Relaxed structures from a DFT study of Ru on Be's site in BeO (P63mc)

They can include metastable forms and reference structures, such as a clean host or a free molecule. Learned potentials proposed many of the starting structures, and made any amorphous part.

A periodic cell (Be51O52Ru, charge -3, atomic moments summing to 0.9 μB), relaxed in r2SCAN:
104
Lattice="6.7271 6.991 0 -2.6908 9.3213 0 4.0363 2.3303 8.741" pbc="T T T"
Be 4.197 8.576 0.038
Be 5.419 10.803 0.022
Be 2.727 10.866 0.001
Be 5.625 6.425 0.113
Be -1.653 8.815 0.124
Ru -0.09 1.432 0.175
O 4.015 3.846 1.66
O 1.347 3.89 1.661
O 5.335 6.133 1.743
O 0 6.191 1.664
O 2.685 6.208 1.667
O -1.338 8.48 1.738
O 1.327 8.527 1.665
O 3.965 8.546 1.716
O 0.008 10.847 1.651
O 2.698 10.867 1.662
O 5.364 10.904 1.698
O 4.02 13.197 1.667
Be 5.398 7.78 2.068
Be 2.67 3.074 2.173
Be 1.347 5.436 2.172
Be 4.01 5.404 2.19
Be -0.003 7.741 2.18
Be 2.671 7.758 2.193
O 6.753 8.614 2.2
Be -1.368 10.066 2.187
Be 1.345 10.072 2.17
Be 4.042 10.082 2.207
Be 2.68 12.416 2.179
Be 5.372 12.436 2.187
Be 4.019 14.745 2.222
Be 6.71 10.15 2.253
O 2.678 3.085 3.831
O 1.345 5.446 3.824
O 1.359 10.071 3.815
O 2.686 12.414 3.83
O 5.377 12.439 3.841
O 4.012 5.407 3.852
O 0.011 7.742 3.853
O 5.33 7.737 3.915
O 8.118 7.714 3.906
O 2.675 7.757 3.851
O 4.044 10.091 3.855
O 6.712 10.182 3.925
O 4.034 14.749 3.854
Be 6.719 8.538 4.309
Be 1.332 3.904 4.375
Be 4.026 3.867 4.373
Be 2.683 6.211 4.369
Be 5.372 6.215 4.372
Be 1.345 8.525 4.38
Be 4.036 8.521 4.398
Be 0.005 10.832 4.364
Be 2.692 10.845 4.362
Be 5.371 10.89 4.418
Be 4.041 13.21 4.36
Be 6.728 13.198 4.376
Be 5.393 15.519 4.396
O 4.045 3.871 6.009
O 2.675 6.22 5.988
O 5.416 6.209 5.997
O 1.342 8.524 6.019
O 4.028 8.529 6.043
O 6.739 8.557 6.024
O 2.682 10.826 5.97
O 5.363 10.887 6.047
O 8.055 10.911 5.972
O 4.074 13.218 5.961
O 6.731 13.201 6.016
O 5.393 15.51 6.032
O 6.746 17.815 5.965
Be 2.648 3.064 6.462
Be 4.049 5.473 6.542
Be 2.752 12.385 6.499
Be 2.691 7.758 6.595
Be 5.402 7.773 6.568
Be 8.078 7.763 6.598
Be 1.345 10.084 6.561
Be 4.024 10.09 6.628
Be 6.734 10.103 6.594
Be 5.387 12.425 6.581
Be 8.082 12.428 6.554
Be 4.042 14.746 6.552
Be 6.729 14.75 6.574
O 9.066 9.886 7.935
O 3.076 12.248 7.978
O 4.062 5.781 8.057
O 6.733 5.403 8.194
O 8 7.681 8.198
O 2.658 7.793 8.226
O 5.426 7.794 8.214
O 4.109 10.016 8.207
O 6.701 10.113 8.223
O 5.471 12.433 8.219
O 8.081 12.454 8.181
O 6.729 14.747 8.217
O 8.062 17.041 8.178
Be 5.391 6.238 8.712
Be 4.04 8.545 8.725
Be 6.764 8.56 8.718
Be 5.369 10.837 8.725
Be 4.075 13.168 8.706
Be 5.37 15.534 8.729
Be 8.074 15.547 8.74

A periodic cell (Be51O52Ru, charge -4), relaxed in r2SCAN:
104
Lattice="6.7271 6.991 0 -2.6908 9.3213 0 4.0363 2.3303 8.741" pbc="T T T"
Be 1.337 3.699 0.026
Be 0.009 6.191 0
Be 5.433 6.26 0.019
Be 1.262 8.532 0
Be 2.641 10.837 0.007
Be 5.356 10.911 0.001
Be 1.394 13.243 0.02
Be 4.005 13.162 0.022
Be -0.108 10.984 0.088
O 4.04 8.516 1.642
O 1.37 3.879 1.698
O 4.073 3.897 1.687
O 0.019 6.167 1.675
O 2.705 6.212 1.664
O 5.395 6.216 1.694
O 1.346 8.507 1.658
Be -1.317 10.053 1.682
O 2.722 10.834 1.66
O 0.138 10.915 1.743
O 5.399 10.875 1.652
O 4.032 13.154 1.7
O -1.304 8.403 1.789
O 6.701 8.592 1.943
Be 2.709 3.092 2.217
Be 1.363 5.418 2.182
Be 4.062 5.451 2.187
Be 0.013 7.721 2.236
Be 2.7 7.763 2.191
Be 5.415 7.769 2.229
Be 1.355 10.058 2.199
Be 4.086 10.059 2.153
Be 6.748 10.094 2.244
Be 2.7 12.389 2.206
Be 5.39 12.407 2.196
Be 4.06 14.741 2.21
O 2.683 3.104 3.839
O 1.353 5.432 3.844
O 4.041 5.452 3.814
O 2.708 7.759 3.839
O 1.32 10.034 3.788
O 4.123 10.042 3.752
O 5.384 12.406 3.848
O 0.018 7.715 3.877
O 5.381 7.734 3.892
O 6.74 10.125 3.903
O 2.689 12.376 3.851
O 4.027 14.728 3.861
O 8.094 7.738 3.989
Be 4.015 3.884 4.327
Be 2.708 10.732 4.294
Be 1.35 3.879 4.394
Be 2.692 6.215 4.38
Be 5.398 6.201 4.397
Be 1.352 8.526 4.449
Be 4.054 8.517 4.419
Be 6.775 8.512 4.369
Be 0.001 10.826 4.37
Be 5.381 10.849 4.388
Be 4.033 13.181 4.375
Be 6.725 13.183 4.406
Be 5.402 15.542 4.381
O 2.76 10.277 5.7
O 3.929 4.02 5.876
O 2.649 6.213 5.999
O 5.43 6.191 6.027
O 1.299 8.365 6.022
O 9.474 8.569 6.01
O 5.348 10.841 6.03
O 8.036 10.885 6.014
O 6.679 13.141 6.044
O 4.071 13.248 5.989
O 5.414 15.525 6.05
O 4.11 8.397 6.061
O 6.754 8.54 6.064
Be 4.009 9.996 6.542
Be 2.686 3.12 6.555
Be 4.012 5.492 6.581
Be 5.43 7.72 6.618
Be 2.656 7.759 6.568
Be 8.144 7.776 6.567
Be 6.71 10.085 6.575
Be 5.319 12.391 6.593
Be 8.053 12.419 6.562
Be 2.635 12.918 6.612
Be 6.73 14.721 6.581
Be 4.087 14.784 6.603
Be 1.517 10.422 6.663
O 2.328 11.655 7.253
O 3.96 5.755 8.12
O 9.168 10.007 8.11
O 6.846 5.543 8.216
O 2.65 7.8 8.231
O 5.418 7.784 8.243
O 8.083 7.769 8.229
O 4.016 10.045 8.215
O 6.655 10.113 8.217
O 5.328 12.416 8.222
O 8.04 12.426 8.211
O 6.716 14.699 8.243
O 7.966 16.94 8.276
Ru 4.542 3.673 8.626
Be 6.733 8.538 8.733
Be 2.575 10.93 8.688
Be 8.04 10.851 8.725

A periodic cell (Be111O112Ru, atomic moments summing to 1.9 μB), relaxed in r2SCAN:
224
Lattice="-1.3454 11.6517 -4.3705 -9.4179 6.991 4.3705 9.4179 -2.3303 8.741" pbc="T T T"
O -1.347 8.542 -2.723
O -2.701 10.861 -2.72
O 0.009 10.86 -2.72
O -4.052 13.201 -2.719
Be -1.347 10.097 -2.189
Be -2.706 12.418 -2.174
O 0 3.539 -0.619
O -1.393 5.529 -0.533
O -2.702 7.794 -0.535
O 0 7.793 -0.534
O -4.042 10.1 -0.535
O -1.348 10.106 -0.537
O 1.348 10.101 -0.536
O -5.381 12.421 -0.535
O -2.701 12.422 -0.523
O -6.708 14.734 -0.537
Ru 0.001 1.553 -0.271
Be -1.383 3.989 0.008
Be 0 6.248 -0.003
Be -2.716 6.255 0.006
Be -4.039 8.554 -0.002
Be -1.348 8.557 -0.002
Be 1.351 8.554 0
Be -5.38 10.874 0
Be -2.694 10.874 0.002
Be 0 10.873 0
Be -6.719 13.196 -0.002
Be -4.037 13.202 0.002
Be -1.346 13.202 -0.005
Be -8.049 15.492 0.005
Be -5.371 15.526 -0.002
Be -9.345 17.778 0.006
O -4.038 3.881 1.649
O -6.692 8.553 1.627
O -4.021 8.551 1.647
O -8.047 10.9 1.628
O 2.672 10.878 1.644
O -6.713 13.214 1.646
O -1.347 13.204 1.648
O -5.374 15.536 1.648
O -1.352 3.898 1.653
O 1.351 3.896 1.654
O -5.379 6.21 1.655
O -2.695 6.224 1.659
O 0.001 6.221 1.652
O 2.698 6.22 1.659
O -1.341 8.549 1.65
O 1.345 8.547 1.652
O 4.034 8.544 1.656
O -5.374 10.878 1.651
O -2.69 10.875 1.652
O -0.006 10.874 1.65
O -9.419 13.208 1.655
O -4.033 13.207 1.651
O -8.065 15.524 1.657
O 0 1.553 1.78
Be 1.36 0.765 2.197
Be -2.691 3.105 2.182
Be -0.001 3.123 2.199
Be 2.69 3.103 2.182
Be -4.03 5.434 2.188
Be -1.345 5.449 2.191
Be 1.347 5.447 2.191
Be 4.032 5.426 2.186
Be -5.346 7.767 2.187
Be -2.68 7.774 2.189
Be 0.001 7.772 2.187
Be 2.686 7.768 2.191
Be -6.719 10.102 2.181
Be -4.031 10.101 2.186
Be -1.347 10.099 2.186
Be 1.333 10.099 2.186
Be 4 10.099 2.188
Be -5.376 12.431 2.185
Be -2.689 12.428 2.182
Be -0.004 12.427 2.182
Be -8.054 12.459 2.188
Be -9.417 14.764 2.188
Be -6.715 14.763 2.188
Be -4.035 14.758 2.185
Be -8.062 17.081 2.187
O -7.699 7.549 3.749
O 6.353 9.88 3.75
O 1.354 0.769 3.848
O 4.039 0.776 3.836
O -2.683 3.101 3.836
O 2.684 3.098 3.836
O 5.378 3.102 3.835
O -6.67 5.349 3.835
O -4.011 5.424 3.837
O -1.337 5.437 3.842
O 1.341 5.434 3.842
O 4.018 5.408 3.837
O 5.325 7.679 3.834
O -5.278 7.761 3.835
O -2.66 7.767 3.841
O 0.001 7.765 3.841
O 2.67 7.755 3.84
O -6.726 10.098 3.832
O -4.028 10.102 3.837
O -1.35 10.097 3.838
O 1.314 10.095 3.837
O 3.934 10.091 3.835
O -5.373 12.433 3.835
O -2.688 12.428 3.834
O -0.005 12.427 3.833
O -8.026 12.52 3.837
O -6.71 14.785 3.839
O -4.036 14.758 3.833
O 0 3.115 3.852
Be 4.034 -0.775 4.367
Be 2.691 1.549 4.372
Be 5.379 1.554 4.37
Be -1.344 3.885 4.376
Be 1.345 3.882 4.376
Be 4.027 3.868 4.37
Be -5.351 6.196 4.365
Be -2.677 6.213 4.373
Be 0.002 6.213 4.376
Be 2.683 6.204 4.373
Be 5.358 6.17 4.374
Be -6.618 8.522 4.377
Be -3.989 8.547 4.375
Be -1.333 8.545 4.375
Be 1.336 8.541 4.374
Be 4.009 8.527 4.365
Be 6.655 8.457 4.376
Be -5.374 10.878 4.368
Be -2.69 10.877 4.37
Be -0.014 10.875 4.37
Be 2.643 10.874 4.374
Be 5.272 10.854 4.377
Be -8.036 10.979 4.379
Be -6.701 13.244 4.376
Be -4.032 13.201 4.367
Be -1.346 13.2 4.368
Be 1.34 13.202 4.367
Be -5.374 15.546 4.373
Be -2.689 15.52 4.362
O 6.691 -0.767 5.997
O 2.686 1.553 6.022
O 5.373 1.556 6.021
O -1.345 3.888 6.029
O 1.345 3.886 6.029
O 4.029 3.879 6.021
O 6.713 3.894 6.016
O -5.373 6.21 6.019
O -2.682 6.213 6.027
O 0.001 6.213 6.034
O 2.684 6.208 6.028
O 5.371 6.203 6.024
O -6.712 8.539 6.021
O -4.022 8.544 6.026
O -1.338 8.542 6.029
O 1.34 8.54 6.028
O 4.03 8.539 6.017
O -5.382 10.868 6.018
O -2.691 10.87 6.02
O -0.005 10.87 6.021
O 2.678 10.869 6.024
O -4.04 13.186 6.014
O -1.346 13.194 6.02
O 1.348 13.186 6.014
O -2.7 15.497 5.996
Be 4.028 0.777 6.555
Be 6.719 0.781 6.551
Be 0 3.103 6.551
Be 2.689 3.104 6.556
Be 5.374 3.109 6.556
Be 8.053 3.138 6.56
Be -4.03 5.435 6.553
Be -1.34 5.438 6.566
Be 1.341 5.436 6.566
Be 4.031 5.43 6.558
Be 6.72 5.443 6.556
Be -5.369 7.763 6.557
Be -2.685 7.768 6.557
Be 0.001 7.763 6.567
Be 2.688 7.764 6.553
Be 5.37 7.759 6.557
Be -4.035 10.095 6.556
Be -1.346 10.097 6.556
Be 1.338 10.096 6.558
Be 4.024 10.09 6.557
Be -2.692 12.42 6.554
Be 0 12.419 6.556
Be 2.693 12.417 6.555
Be -4.054 14.726 6.558
Be -1.345 14.747 6.55
O 4.025 0.778 8.205
O 6.724 0.778 8.203
O 0 3.1 8.198
O 2.69 3.104 8.203
O 5.372 3.112 8.208
O -4.034 5.441 8.202
O -1.335 5.442 8.235
O 1.335 5.441 8.235
O 4.035 5.434 8.205
O -2.692 7.77 8.202
O 0 7.756 8.236
O 2.693 7.768 8.199
O -1.347 10.098 8.203
O 1.344 10.096 8.205
O -2.693 12.417 8.205
O 0.002 12.415 8.208
O -1.346 14.753 8.201
Be 5.371 1.557 8.739
Be 1.345 3.867 8.732
Be 4.031 3.883 8.743
Be -2.702 6.223 8.733
Be 2.702 6.22 8.733
Be -1.358 8.552 8.735
Be 1.357 8.55 8.734
Be -2.695 10.871 8.739
Be -0.002 10.869 8.743
Be -1.346 13.192 8.738
Be 0 6.213 8.77
O 1.355 3.845 10.367
O -1.372 8.571 10.369
O 0 6.213 10.559
Be 2.708 3.073 10.928
Be -1.465 5.367 10.907
Be 1.465 5.366 10.907
Be -0.001 7.905 10.908

A periodic cell (Be111O112Ru, charge +2), relaxed in r2SCAN:
224
Lattice="-1.3454 11.6517 -4.3705 -9.4179 6.991 4.3705 9.4179 -2.3303 8.741" pbc="T T T"
O -1.346 8.548 -2.72
O -2.696 10.869 -2.718
O 0.004 10.869 -2.718
O -4.044 13.204 -2.717
Be -1.346 10.087 -2.163
Be -2.732 12.405 -2.142
O 0 3.374 -0.602
O -1.364 5.482 -0.534
O -2.695 7.783 -0.533
O 0 7.781 -0.532
O -4.039 10.101 -0.531
O -1.347 10.104 -0.53
O 1.346 10.101 -0.532
O -5.381 12.425 -0.53
O -2.695 12.426 -0.527
O -6.716 14.748 -0.534
Ru -0.002 1.555 -0.258
Be -1.44 4.003 0.046
Be 0 6.249 0.009
Be -2.711 6.25 0.007
Be -4.034 8.551 0.002
Be -1.346 8.553 0.008
Be 1.347 8.552 0.007
Be -5.377 10.877 0.004
Be -2.692 10.871 0.015
Be 0.001 10.87 0.015
Be 2.686 10.877 0.003
Be -6.721 13.204 0.001
Be -4.04 13.205 0.014
Be -1.346 13.203 0.014
Be -8.052 15.501 0.005
Be -5.375 15.531 0.005
Be -9.363 17.724 0.045
O -6.702 8.551 1.631
O -8.055 10.893 1.631
O 0 1.554 1.727
O -4.033 3.882 1.651
O -1.348 3.892 1.655
O 1.347 3.891 1.655
O -5.379 6.212 1.654
O -2.691 6.219 1.656
O 0 6.218 1.656
O 2.691 6.217 1.656
O -4.026 8.547 1.652
O -1.343 8.546 1.655
O 1.345 8.545 1.656
O 4.035 8.545 1.655
O -5.381 10.875 1.658
O -2.691 10.875 1.656
O -0.005 10.874 1.656
O 2.68 10.876 1.651
O -9.419 13.208 1.654
O -6.721 13.212 1.651
O -4.036 13.205 1.655
O -1.346 13.204 1.651
O -8.069 15.533 1.654
O -5.379 15.537 1.652
Be 1.386 0.752 2.228
Be -2.7 3.113 2.208
Be 2.7 3.111 2.208
Be 0 3.155 2.231
Be -4.03 5.438 2.191
Be 4.032 5.432 2.19
Be -1.346 5.462 2.204
Be 1.347 5.461 2.204
Be -5.345 7.764 2.176
Be -2.681 7.774 2.192
Be 0 7.776 2.192
Be 2.684 7.77 2.192
Be -6.713 10.107 2.171
Be -4.029 10.1 2.188
Be -1.347 10.098 2.193
Be 1.334 10.098 2.189
Be 4 10.095 2.176
Be -5.377 12.433 2.187
Be -2.69 12.427 2.19
Be -0.002 12.426 2.19
Be -8.059 12.461 2.177
Be -9.415 14.764 2.191
Be -6.719 14.763 2.189
Be -4.039 14.756 2.186
Be -8.054 17.076 2.201
O 1.349 0.774 3.843
O 4.037 0.777 3.84
O -2.684 3.104 3.841
O 0 3.112 3.847
O 2.685 3.102 3.842
O 5.378 3.107 3.839
O -6.699 5.399 3.834
O -4.023 5.432 3.839
O -1.341 5.438 3.844
O 1.341 5.436 3.844
O 4.025 5.424 3.839
O -7.841 7.633 3.766
O 5.353 7.729 3.835
O -5.335 7.762 3.835
O -2.675 7.766 3.842
O 0 7.764 3.843
O 2.679 7.761 3.843
O 6.497 9.965 3.767
O -6.744 10.089 3.843
O -4.037 10.097 3.84
O -1.35 10.096 3.842
O 1.33 10.095 3.84
O 3.99 10.093 3.835
O -5.384 12.428 3.84
O -2.692 12.427 3.84
O -0.002 12.427 3.84
O -8.054 12.473 3.837
O -6.721 14.773 3.839
O -4.04 14.757 3.835
Be -2.693 15.509 4.348
Be 2.694 1.552 4.385
Be 5.376 1.559 4.371
Be -1.348 3.889 4.386
Be 1.349 3.887 4.386
Be 4.032 3.877 4.376
Be -5.352 6.198 4.377
Be -2.682 6.214 4.378
Be 0.001 6.217 4.38
Be 2.685 6.209 4.377
Be 5.361 6.179 4.375
Be 6.671 8.403 4.415
Be -3.996 8.546 4.376
Be -1.337 8.546 4.376
Be 1.336 8.542 4.375
Be 4.007 8.528 4.376
Be -6.577 8.567 4.416
Be -5.355 10.889 4.377
Be -2.688 10.876 4.373
Be -0.01 10.873 4.372
Be 2.649 10.874 4.375
Be 5.232 10.898 4.416
Be -7.978 10.994 4.417
Be -6.706 13.24 4.378
Be -4.033 13.201 4.368
Be -1.346 13.195 4.367
Be 1.341 13.2 4.367
Be -5.381 15.541 4.369
O 6.702 -0.769 6.002
O 2.689 1.553 6.026
O 5.379 1.555 6.027
O -1.346 3.886 6.033
O 1.345 3.885 6.032
O 4.034 3.881 6.024
O 6.721 3.893 6.02
O -5.379 6.213 6.022
O -2.687 6.213 6.031
O 0 6.214 6.04
O 2.688 6.211 6.031
O 5.376 6.212 6.023
O -6.721 8.543 6.023
O -4.032 8.544 6.024
O -1.342 8.544 6.032
O 1.341 8.543 6.031
O 4.033 8.542 6.021
O -5.387 10.87 6.021
O -2.694 10.873 6.024
O -0.003 10.875 6.024
O 2.688 10.871 6.023
O -4.042 13.195 6.02
O -1.346 13.202 6.025
O 1.35 13.195 6.019
O -2.698 15.51 6.001
Be 6.712 0.786 6.541
Be 8.058 3.14 6.547
Be -0.001 7.772 6.55
Be -4.059 14.73 6.545
Be -1.346 14.74 6.54
Be 4.028 0.777 6.556
Be 0 3.101 6.554
Be 2.693 3.103 6.557
Be 5.377 3.111 6.556
Be -4.032 5.433 6.555
Be -1.348 5.436 6.551
Be 1.348 5.434 6.55
Be 4.035 5.43 6.556
Be 6.721 5.442 6.559
Be -5.36 7.759 6.572
Be -2.688 7.77 6.554
Be 2.687 7.766 6.553
Be 5.361 7.755 6.571
Be -4.033 10.097 6.56
Be -1.347 10.102 6.553
Be 1.339 10.1 6.555
Be 4.015 10.087 6.571
Be -2.694 12.421 6.553
Be 0.001 12.421 6.554
Be 2.692 12.42 6.558
O 4.036 0.775 8.209
O 6.743 0.769 8.213
O 0 3.101 8.203
O 2.694 3.104 8.206
O 5.383 3.109 8.211
O -4.038 5.439 8.204
O -1.339 5.441 8.237
O 1.339 5.44 8.237
O 4.039 5.435 8.206
O -2.695 7.772 8.204
O 0 7.761 8.238
O 2.695 7.77 8.203
O -1.347 10.103 8.206
O 1.345 10.101 8.206
O -2.694 12.429 8.208
O 0.001 12.429 8.21
O -1.346 14.777 8.212
Be 5.355 1.568 8.747
Be 1.347 3.857 8.718
Be 4.035 3.884 8.739
Be -2.714 6.227 8.719
Be 0 6.214 8.65
Be 2.714 6.224 8.719
Be -1.366 8.561 8.718
Be 1.366 8.559 8.719
Be -2.697 10.874 8.739
Be -0.001 10.874 8.738
Be -1.347 13.175 8.746
O 1.351 3.858 10.371
O -1.364 8.563 10.372
O 0 6.214 10.607
Be -1.452 5.376 10.814
Be 1.451 5.376 10.813
Be -0.001 7.89 10.815
Be 2.712 3.078 10.915

A periodic cell (Be111O112Ru, charge -2, atomic moments summing to 1.8 μB), relaxed in r2SCAN:
224
Lattice="-1.3454 11.6517 -4.3705 -9.4179 6.991 4.3705 9.4179 -2.3303 8.741" pbc="T T T"
O -1.343 8.541 -2.717
O -2.711 10.845 -2.688
O 0.024 10.842 -2.686
O -4.073 13.204 -2.686
Be -1.344 10.106 -2.174
Be -2.732 12.406 -2.12
O 0.001 3.433 -0.738
O -1.376 5.492 -0.527
O -2.697 7.783 -0.53
O 0.002 7.78 -0.527
O -4.055 10.079 -0.522
O -1.344 10.102 -0.511
O 1.367 10.079 -0.518
O -5.409 12.424 -0.522
O -6.719 14.748 -0.532
O -2.793 12.371 -0.423
Be -1.316 3.86 -0.009
Be -2.695 6.229 0.006
Be 0.001 6.213 -0.003
Be -4.044 8.542 0.007
Be 1.356 8.54 0.007
Be -1.345 8.551 0.005
Be -5.384 10.875 0.004
Be -2.711 10.856 0.038
Be 0.022 10.856 0.038
Be -6.734 13.203 0.006
Be -4.064 13.199 0.037
Be -8.064 15.527 0.005
Ru 0.002 1.558 0.374
O -6.694 8.568 1.592
O -8.038 10.894 1.592
O -1.344 13.204 1.641
O -4.038 3.889 1.655
O -1.36 3.925 1.685
O 1.364 3.924 1.686
O -5.386 6.218 1.656
O -2.701 6.231 1.66
O 0.003 6.227 1.66
O 2.706 6.232 1.662
O -4.032 8.547 1.656
O -1.342 8.543 1.66
O 1.354 8.544 1.661
O 4.046 8.555 1.656
O -5.369 10.883 1.652
O -2.688 10.857 1.685
O 0.002 10.856 1.685
O 2.687 10.879 1.657
O -9.419 13.202 1.655
O -6.724 13.209 1.656
O -4.051 13.217 1.682
O -8.066 15.519 1.661
O -5.385 15.54 1.653
Be 1.389 0.752 2.248
Be -2.683 3.107 2.195
Be 2.685 3.104 2.196
Be 0.001 3.159 2.249
Be -4.04 5.441 2.19
Be 4.04 5.437 2.187
Be -1.353 5.456 2.194
Be 1.357 5.456 2.193
Be -5.386 7.776 2.199
Be -2.693 7.775 2.192
Be 0.005 7.771 2.188
Be 2.705 7.777 2.193
Be -6.726 10.101 2.17
Be -4.038 10.098 2.198
Be -1.344 10.093 2.201
Be 1.35 10.099 2.199
Be 4.045 10.112 2.199
Be -8.068 12.424 2.2
Be -5.384 12.43 2.199
Be -2.681 12.436 2.168
Be -0.008 12.436 2.168
Be -9.417 14.756 2.191
Be -6.724 14.755 2.193
Be -4.045 14.764 2.196
Be -8.063 17.076 2.195
O 0.001 1.556 2.358
O -7.794 7.606 3.63
O 6.452 9.94 3.631
O 4.069 0.773 3.849
O 5.385 3.111 3.836
O -6.699 5.384 3.841
O -4.027 5.437 3.84
O 4.032 5.425 3.839
O 1.358 5.469 3.849
O 5.358 7.717 3.839
O -5.322 7.772 3.842
O -2.676 7.779 3.842
O 0.005 7.779 3.84
O 2.691 7.774 3.841
O -6.714 10.107 3.816
O -4.033 10.103 3.845
O -1.346 10.101 3.849
O 1.335 10.101 3.846
O 3.983 10.106 3.842
O -5.377 12.431 3.847
O -2.689 12.431 3.836
O 0.001 12.43 3.835
O -8.041 12.482 3.846
O -6.712 14.769 3.845
O -4.041 14.759 3.836
O 1.449 0.719 3.947
O -2.688 3.109 3.856
O 2.692 3.105 3.857
O 0.002 3.228 3.947
O -1.351 5.47 3.85
Be 0.001 1.554 4.214
Be 4.046 -0.778 4.378
Be 2.721 1.545 4.406
Be 5.393 1.557 4.372
Be -4.033 3.884 4.372
Be -1.352 3.915 4.404
Be 1.356 3.914 4.404
Be 4.034 3.88 4.373
Be -5.386 6.218 4.364
Be -2.693 6.227 4.372
Be 0.004 6.225 4.373
Be 2.699 6.225 4.371
Be 5.379 6.207 4.372
Be -8.083 6.252 4.36
Be -6.769 8.537 4.361
Be -4.028 8.548 4.375
Be -1.339 8.551 4.372
Be 1.351 8.551 4.371
Be 4.049 8.554 4.363
Be 6.742 8.584 4.359
Be -8.099 10.848 4.363
Be -5.391 10.871 4.371
Be -2.694 10.882 4.369
Be -0.002 10.883 4.369
Be 2.686 10.878 4.376
Be -6.719 13.216 4.379
Be -4.033 13.205 4.371
Be -1.344 13.206 4.361
Be -5.373 15.543 4.378
O 5.378 1.565 6.02
O -1.362 3.899 6.047
O 1.365 3.898 6.046
O 4.042 3.886 6.024
O 6.724 3.891 6.019
O -5.375 6.213 6.026
O -2.691 6.223 6.021
O 0.003 6.22 6.021
O 2.698 6.22 6.021
O 5.378 6.202 6.025
O -1.338 8.549 6.018
O 1.347 8.549 6.018
O 4.035 8.546 6.021
O -4.02 8.551 6.025
O -5.38 10.876 6.026
O -2.691 10.876 6.021
O -0.003 10.876 6.019
O 2.676 10.878 6.026
O -4.034 13.2 6.021
O -1.344 13.192 6.014
O 1.346 13.197 6.021
O -2.684 15.501 5.961
O 2.708 1.562 6.051
O -6.687 8.543 6.055
Be 6.732 0.782 6.541
Be 0.001 3.095 6.527
Be -2.687 7.775 6.548
Be 2.699 7.774 6.546
Be -1.343 14.759 6.536
Be 4.043 0.78 6.567
Be 2.701 3.11 6.566
Be 5.385 3.111 6.56
Be 8.068 3.104 6.569
Be -4.038 5.44 6.552
Be -1.346 5.445 6.56
Be 1.351 5.444 6.559
Be 4.041 5.434 6.555
Be 6.729 5.441 6.559
Be -5.365 7.769 6.562
Be 0.005 7.771 6.552
Be 5.376 7.756 6.562
Be -4.038 10.101 6.555
Be -1.346 10.105 6.551
Be 1.342 10.105 6.554
Be 4.023 10.101 6.563
Be -2.689 12.43 6.554
Be 0.001 12.429 6.557
Be 2.693 12.429 6.558
Be -4.023 14.761 6.565
O 4.036 0.781 8.214
O 6.718 0.789 8.187
O 0.002 3.099 8.179
O 2.701 3.105 8.205
O 5.377 3.114 8.211
O -4.032 5.437 8.197
O -1.344 5.443 8.196
O 1.349 5.442 8.195
O 4.039 5.43 8.198
O -2.687 7.778 8.182
O 0.002 7.776 8.19
O 2.695 7.773 8.182
O -1.346 10.109 8.193
O 1.338 10.106 8.197
O -2.689 12.423 8.205
O 0.001 12.421 8.209
O -1.344 14.742 8.184
Be 6.77 -0.782 8.732
Be 2.693 1.555 8.742
Be 5.393 1.552 8.741
Be -1.339 3.874 8.716
Be 1.345 3.872 8.716
Be 4.034 3.884 8.749
Be -2.695 6.227 8.72
Be 0.003 6.219 8.735
Be 2.701 6.223 8.72
Be -1.351 8.555 8.719
Be 1.357 8.552 8.72
Be -2.689 10.879 8.742
Be -0.003 10.875 8.745
Be -1.344 13.215 8.738
O 1.344 3.848 10.332
O -2.719 6.241 10.334
O -1.375 8.566 10.332
O 0.002 6.219 10.361
Be 2.682 3.106 10.937
Be -1.374 5.422 10.865
Be 1.378 5.421 10.864
Be 0.002 7.808 10.866
